Relaxed structures: CoAl

Films of CoAl with (010) faces were cut to different thicknesses. Each has the bulk's composition, and bare surfaces. Indices refer to the conventional cell of the ordered crystal (C2/m). The in-plane lattice was held at the bulk's, and all atoms relaxed.

CoAl (C2/m), spin-polarized, relaxed in PBE (VASP):
{"group": "C2/m", "cell": {"a": 8.469, "b": 3.856, "c": 4.942, "beta": 116.01}, "sites": [["Al", "2b", 0, 0.5, 0], ["Al", "4i", 0.1536, 0, 0.7843], ["Co", "2d", 0, 0.5, 0.5], ["Co", "4i", 0.1639, 0, 0.2958]]}

The (010) surface of CoAl (C2/m), 3.9 Å film, spin-polarized, relaxed in PBE (VASP):
12
Lattice="7.7095 -0.002 0 -0.7853 4.8791 0 0 0 14.9286" pbc="T T F"
Al 0 0 6.27
Al 2.599 0.771 6.421
Al 4.325 4.106 6.421
Co -0.393 2.44 6.558
Co 4.834 1.741 6.749
Co 2.09 3.137 6.749
Co 6.337 0.696 8.179
Co 0.587 4.181 8.179
Co 3.855 -0.001 8.371
Al 0.863 1.668 8.508
Al 6.061 3.21 8.508
Al 3.462 2.439 8.658

The (010) surface of CoAl (C2/m), 5.8 Å film, spin-polarized, relaxed in PBE (VASP):
18
Lattice="7.7095 -0.002 0 -0.7853 4.8791 0 0 0 16.8572" pbc="T T F"
Al 0 0 6.35
Al 2.643 0.775 6.417
Al 4.282 4.102 6.417
Co -0.393 2.44 6.481
Co 4.995 1.708 6.658
Co 1.929 3.17 6.658
Co 3.855 -0.001 8.429
Co 6.339 0.666 8.429
Al 0.859 1.728 8.429
Al 3.462 2.439 8.429
Al 6.066 3.149 8.429
Co 0.585 4.211 8.429
Co 4.995 1.708 10.199
Co 1.929 3.17 10.199
Al 2.643 0.775 10.44
Co -0.393 2.44 10.376
Al 4.282 4.102 10.44
Al 0 0 10.507

The (010) surface of CoAl (C2/m), 7.7 Å film, spin-polarized, relaxed in PBE (VASP):
24
Lattice="7.7095 -0.002 0 -0.7853 4.8791 0 0 0 18.7858" pbc="T T F"
Al 0 0 6.398
Al 2.608 0.79 6.409
Al 4.316 4.087 6.409
Co -0.393 2.44 6.479
Co 4.97 1.706 6.665
Co 1.955 3.171 6.665
Co 3.855 -0.001 8.357
Co 6.343 0.635 8.415
Al 3.462 2.439 8.439
Co 0.582 4.242 8.415
Al 0.857 1.789 8.459
Al 6.068 3.088 8.459
Al 0 0 10.347
Al 2.606 0.649 10.327
Al 4.319 4.228 10.327
Co 4.829 1.802 10.371
Co -0.393 2.44 10.429
Co 2.095 3.075 10.371
Co 6.202 0.731 12.12
Co 0.722 4.147 12.12
Co 3.855 -0.001 12.307
Al 0.854 1.648 12.377
Al 3.462 2.439 12.388
Al 6.07 3.229 12.377
